Pb2CdSeTe2 (I4mm)

The starting structure is that of PbTe (Fm-3m), with 1/3 of the Pb replaced by Cd and 1/3 of the Te replaced by Se in one ordered arrangement.

The geometry is from r2SCAN (VASP, 450 eV cutoff) under symmetry constraints. Values from PBE (VASP) and the machine-learned potential PET-MAD-S 1.6 follow a separate relaxation.

Computing times, on virtual CPUs of a shared server
Method | k-points | One run
r2SCAN (VASP) | 8×8×8 | not given
r2SCAN (GPAW) | 8×8×8 | 19 min on 8 CPUs
PBE (VASP) | 8×8×8 | not given
PET-MAD-S 1.6 | n/a | under 1 s on 1 CPU
One run is the wall time to compute the 6-atom cell from scratch, at fixed geometry with those k-points, plus any analysis of its bands, orbitals and charges, which differs between methods.

A machine-learned potential finds that this structure, once disturbed, distorts and gains at least 20 meV per atom. The density of states is a broadened average over interpolated bands, and can be 20% or more from the value at the Fermi level itself. The orbitals' densities at the program's own Fermi level add up to more than the r2SCAN density of states. Two such values in three are over 10% too low, and some by half.

data_Pb2CdSeTe2
_symmetry_space_group_name_H-M 'I4mm'
_symmetry_Int_Tables_number 107
_cell_length_a 4.455
_cell_length_b 4.455
_cell_length_c 18.686
_cell_angle_alpha 90
_cell_angle_beta 90
_cell_angle_gamma 90
loop_
_atom_site_label
_atom_site_fract_x
_atom_site_fract_y
_atom_site_fract_z
Se1 0 0 0.0089
Cd1 0 0 0.1596
Te1 0 0 0.668
Te2 0 0 0.3233
Pb1 0 0 0.8384
Pb2 0 0 0.5018

At 0 K, PET-MAD-S 1.6 finds a vibration that is very soft or unstable.

Formation energy (eV/atom): r2SCAN gives −0.503, PBE gives −0.395, PET-MAD-S 1.6 gives −0.519
Volume per atom (Å³): r2SCAN gives 30.91, PBE gives 31.48, PET-MAD-S 1.6 gives 30.98
Density of states at E_F (states/eV per atom): r2SCAN gives 0.04, PBE gives 0.07

It has no band gap in r2SCAN, and the states at the Fermi level are mainly Te p and Pb s.